Relaxed structures: Pd3Sn

In Pd3Sn, one Pd atom in 24 was replaced by Sc or Re. All runs used one cell of 32 atoms, in which the atoms and the lattice relaxed.

Sc substituting for Pd in Pd3Sn (Pm-3m), 1 in 24, relaxed in r2SCAN (VASP):
{"group": "P4/mmm", "cell": {"a": 8.095, "c": 7.951}, "sites": [["Pd", "1b", 0, 0, 0.5], ["Pd", "1c", 0.5, 0.5, 0], ["Pd", "1d", 0.5, 0.5, 0.5], ["Pd", "2e", 0, 0.5, 0.5], ["Pd", "2f", 0, 0.5, 0], ["Pd", "8s", 0, 0.2495, 0.2417], ["Pd", "8t", 0.2489, 0.5, 0.2552], ["Sc", "1a", 0, 0, 0], ["Sn", "4j", 0.2627, 0.2627, 0], ["Sn", "4k", 0.2464, 0.2464, 0.5]]}

Sc substituting for Pd in Pd3Sn (Pm-3m), 1 in 24, relaxed in PBEsol (VASP):
{"group": "P4/mmm", "cell": {"a": 8.023, "c": 7.893}, "sites": [["Pd", "1b", 0, 0, 0.5], ["Pd", "1c", 0.5, 0.5, 0], ["Pd", "1d", 0.5, 0.5, 0.5], ["Pd", "2e", 0, 0.5, 0.5], ["Pd", "2f", 0, 0.5, 0], ["Pd", "8s", 0, 0.2498, 0.2425], ["Pd", "8t", 0.249, 0.5, 0.2549], ["Sc", "1a", 0, 0, 0], ["Sn", "4j", 0.2621, 0.2621, 0], ["Sn", "4k", 0.2467, 0.2467, 0.5]]}

Re substituting for Pd in Pd3Sn (Pm-3m), 1 in 24, spin-polarized, relaxed in r2SCAN (VASP):
{"group": "P4/mmm", "cell": {"a": 8.019, "c": 8.026}, "sites": [["Pd", "1b", 0, 0, 0.5], ["Pd", "1c", 0.5, 0.5, 0], ["Pd", "1d", 0.5, 0.5, 0.5], ["Pd", "2e", 0, 0.5, 0.5], ["Pd", "2f", 0, 0.5, 0], ["Pd", "8s", 0, 0.248, 0.247], ["Pd", "8t", 0.249, 0.5, 0.2512], ["Re", "1a", 0, 0, 0], ["Sn", "4j", 0.2532, 0.2532, 0], ["Sn", "4k", 0.2497, 0.2497, 0.5]]}

Re substituting for Pd in Pd3Sn (Pm-3m), 1 in 24, spin-polarized, relaxed in PBEsol (VASP):
{"group": "P4/mmm", "cell": {"a": 7.952, "c": 7.955}, "sites": [["Pd", "1b", 0, 0, 0.5], ["Pd", "1c", 0.5, 0.5, 0], ["Pd", "1d", 0.5, 0.5, 0.5], ["Pd", "2e", 0, 0.5, 0.5], ["Pd", "2f", 0, 0.5, 0], ["Pd", "8s", 0, 0.248, 0.2468], ["Pd", "8t", 0.2489, 0.5, 0.2512], ["Re", "1a", 0, 0, 0], ["Sn", "4j", 0.2534, 0.2534, 0], ["Sn", "4k", 0.2497, 0.2497, 0.5]]}
